Relaxed structures: MgMoO4

In MgMoO4, one Mo atom in 4 (site 2 of 2) was replaced by V, Ta or W. All runs used one cell of 24 atoms, in which the atoms and the lattice relaxed.

V substituting for Mo (site 2 of 2) in MgMoO4 (C2/m), 1 in 4, spin-polarized, relaxed in HSE06:
24
Lattice="5.0932 -4.6779 0.0062 5.0932 4.6779 0.0062 -1.9236 0 6.6993" pbc="T T T"
O 6.337 -1.434 0.223
O 1.414 0 0.229
O 6.337 1.434 0.223
Mo 7.198 0 0.647
O 4.945 -3.252 2.056
O 4.945 3.252 2.056
Mg 1.388 0 2.41
O 7.417 0 2.365
O 2.923 -1.355 2.635
O 2.923 1.355 2.635
Mo 4.137 -2.334 3.365
Mo 4.137 2.334 3.365
O 5.355 -1.356 4.097
O 5.355 1.356 4.097
Mg 6.886 0 4.313
O 0.81 0 4.394
O 3.296 -3.248 4.651
O 3.296 3.248 4.651
V 1.003 0 6.032
O 1.921 -1.366 6.47
O 6.872 0 6.459
O 1.921 1.366 6.47
Mg 3.205 -3.05 6.699
Mg 3.205 3.05 6.699

V substituting for Mo (site 2 of 2) in MgMoO4 (C2/m), 1 in 4, spin-polarized, relaxed in PBEsol:
24
Lattice="5.0738 -4.6772 -0.01 5.0738 4.6772 -0.01 -1.9376 0 6.7101" pbc="T T T"
O 6.299 -1.439 0.208
O 1.406 0 0.23
O 6.299 1.439 0.208
Mo 7.18 0 0.633
O 4.925 -3.262 2.03
O 4.925 3.262 2.03
Mg 1.375 0 2.395
O 7.412 0 2.364
O 2.894 -1.36 2.614
O 2.894 1.36 2.614
Mo 4.113 -2.35 3.355
Mo 4.113 2.35 3.355
O 5.333 -1.356 4.098
O 5.333 1.356 4.098
Mg 6.845 0 4.302
O 0.779 0 4.381
O 3.265 -3.261 4.654
O 3.265 3.261 4.654
V 1.007 0 6.052
O 1.881 -1.403 6.449
O 6.836 0 6.439
O 1.881 1.403 6.449
Mg 3.162 -3.05 6.691
Mg 3.162 3.05 6.691

V substituting for Mo (site 2 of 2) in MgMoO4 (C2/m), 1 in 4, spin-polarized, relaxed in r2SCAN:
24
Lattice="5.0749 -4.6731 -0.0125 5.0749 4.6731 -0.0125 -1.9413 0 6.7017" pbc="T T T"
O 6.301 -1.443 0.201
O 1.409 0 0.226
O 6.301 1.443 0.201
Mo 7.175 0 0.624
O 4.924 -3.257 2.023
O 4.924 3.257 2.023
Mg 1.373 0 2.397
O 7.405 0 2.354
O 2.89 -1.359 2.612
O 2.89 1.359 2.612
Mo 4.113 -2.345 3.349
Mo 4.113 2.345 3.349
O 5.337 -1.357 4.092
O 5.337 1.357 4.092
Mg 6.847 0 4.291
O 0.771 0 4.373
O 3.265 -3.257 4.646
O 3.265 3.257 4.646
V 0.994 0 6.03
O 1.887 -1.397 6.448
O 6.831 0 6.426
O 1.887 1.397 6.448
Mg 3.16 -3.052 6.68
Mg 3.16 3.052 6.68

Ta substituting for Mo (site 2 of 2) in MgMoO4 (C2/m), 1 in 4, spin-polarized, relaxed in HSE06:
24
Lattice="5.1395 -4.7051 -0.0338 5.1395 4.7051 -0.0338 -1.9938 0 6.7574" pbc="T T T"
Mg 5.152 -3.099 -0.027
Mg 5.152 3.099 -0.027
O 6.384 -1.436 0.161
O 6.384 1.436 0.161
O 1.346 0 0.293
Mo 7.259 0 0.575
O 4.938 -3.258 2.031
O 4.938 3.258 2.031
O 7.461 0 2.294
Mg 1.352 0 2.429
O 2.931 -1.365 2.639
O 2.931 1.365 2.639
Mo 4.151 -2.352 3.354
Mo 4.151 2.352 3.354
O 5.381 -1.37 4.071
O 5.381 1.37 4.071
O 0.781 0 4.311
Mg 6.921 0 4.261
O 3.322 -3.281 4.649
O 3.322 3.281 4.649
Ta 0.993 0 6.093
O 6.855 0 6.428
O 1.965 -1.496 6.538
O 1.965 1.496 6.538

Ta substituting for Mo (site 2 of 2) in MgMoO4 (C2/m), 1 in 4, spin-polarized, relaxed in PBEsol:
24
Lattice="5.1321 -4.6877 -0.0541 5.1321 4.6877 -0.0541 -2.0174 0 6.7727" pbc="T T T"
Mg 5.139 -3.081 -0.05
Mg 5.139 3.081 -0.05
O 6.382 -1.443 0.126
O 6.382 1.443 0.126
O 1.335 0 0.292
Mo 7.268 0 0.549
O 4.931 -3.254 2.001
O 4.931 3.254 2.001
O 7.475 0 2.285
Mg 1.343 0 2.417
O 2.907 -1.361 2.627
O 2.907 1.361 2.627
Mo 4.137 -2.362 3.345
Mo 4.137 2.362 3.345
O 5.372 -1.365 4.068
O 5.372 1.365 4.068
Mg 6.899 0 4.244
O 0.724 0 4.299
O 3.295 -3.28 4.655
O 3.295 3.28 4.655
Ta 0.962 0 6.103
O 6.837 0 6.405
O 1.905 -1.515 6.532
O 1.905 1.515 6.532

Ta substituting for Mo (site 2 of 2) in MgMoO4 (C2/m), 1 in 4, spin-polarized, relaxed in r2SCAN:
24
Lattice="5.1261 -4.6935 -0.054 5.1261 4.6935 -0.054 -2.015 0 6.7599" pbc="T T T"
Mg 5.137 -3.095 -0.05
Mg 5.137 3.095 -0.05
O 6.365 -1.447 0.131
O 6.365 1.447 0.131
O 1.34 0 0.287
Mo 7.249 0 0.548
O 4.923 -3.258 1.996
O 4.923 3.258 1.996
O 7.458 0 2.28
Mg 1.339 0 2.417
O 2.9 -1.365 2.616
O 2.9 1.365 2.616
Mo 4.13 -2.361 3.337
Mo 4.13 2.361 3.337
O 5.367 -1.368 4.063
O 5.367 1.368 4.063
Mg 6.89 0 4.237
O 0.735 0 4.295
O 3.291 -3.282 4.644
O 3.291 3.282 4.644
Ta 0.967 0 6.086
O 6.822 0 6.393
O 1.919 -1.513 6.523
O 1.919 1.513 6.523

W substituting for Mo (site 2 of 2) in MgMoO4 (C2/m), 1 in 4, relaxed in HSE06:
24
Lattice="5.1597 -4.6535 -0.0264 5.1597 4.6535 -0.0264 -1.9921 0 6.7463" pbc="T T T"
Mg 5.151 -2.972 -0.025
Mg 5.151 2.972 -0.025
O 6.491 -1.435 0.159
O 6.491 1.435 0.159
O 1.38 0 0.256
Mo 7.339 0 0.597
O 4.98 -3.223 2.034
O 4.98 3.223 2.034
O 7.529 0 2.329
Mg 1.356 0 2.418
O 2.929 -1.341 2.637
O 2.929 1.341 2.637
Mo 4.163 -2.316 3.345
Mo 4.163 2.316 3.345
O 5.397 -1.341 4.054
O 5.397 1.341 4.054
Mg 6.965 0 4.282
O 0.796 0 4.351
O 3.35 -3.225 4.659
O 3.35 3.225 4.659
W 0.989 0 6.099
O 6.943 0 6.439
O 1.85 -1.449 6.539
O 1.85 1.449 6.539

W substituting for Mo (site 2 of 2) in MgMoO4 (C2/m), 1 in 4, relaxed in PBEsol:
24
Lattice="5.1555 -4.6429 -0.0461 5.1555 4.6429 -0.0461 -2.0161 0 6.7584" pbc="T T T"
Mg 5.148 -2.971 -0.045
Mg 5.148 2.971 -0.045
O 6.489 -1.445 0.13
O 6.489 1.445 0.13
O 1.364 0 0.254
Mo 7.345 0 0.573
O 4.974 -3.225 2.003
O 4.974 3.225 2.003
O 7.543 0 2.321
Mg 1.347 0 2.409
O 2.908 -1.34 2.614
O 2.908 1.34 2.614
Mo 4.147 -2.328 3.332
Mo 4.147 2.328 3.332
O 5.386 -1.34 4.05
O 5.386 1.34 4.05
O 0.751 0 4.334
Mg 6.943 0 4.263
O 3.324 -3.227 4.663
O 3.324 3.227 4.663
W 0.949 0 6.095
O 6.927 0 6.413
O 1.818 -1.455 6.54
O 1.818 1.455 6.54

W substituting for Mo (site 2 of 2) in MgMoO4 (C2/m), 1 in 4, relaxed in r2SCAN:
24
Lattice="5.1529 -4.6364 -0.049 5.1529 4.6364 -0.049 -2.0189 0 6.7521" pbc="T T T"
Mg 5.145 -2.968 -0.048
Mg 5.145 2.968 -0.048
O 6.486 -1.446 0.129
O 6.486 1.446 0.129
O 1.369 0 0.252
Mo 7.339 0 0.57
O 4.967 -3.219 1.996
O 4.967 3.219 1.996
O 7.537 0 2.317
Mg 1.342 0 2.404
O 2.899 -1.34 2.61
O 2.899 1.34 2.61
Mo 4.143 -2.322 3.326
Mo 4.143 2.322 3.326
O 5.386 -1.34 4.042
O 5.386 1.34 4.042
O 0.749 0 4.329
Mg 6.939 0 4.256
O 3.321 -3.221 4.657
O 3.321 3.221 4.657
W 0.948 0 6.087
O 6.917 0 6.402
O 1.813 -1.454 6.529
O 1.813 1.454 6.529
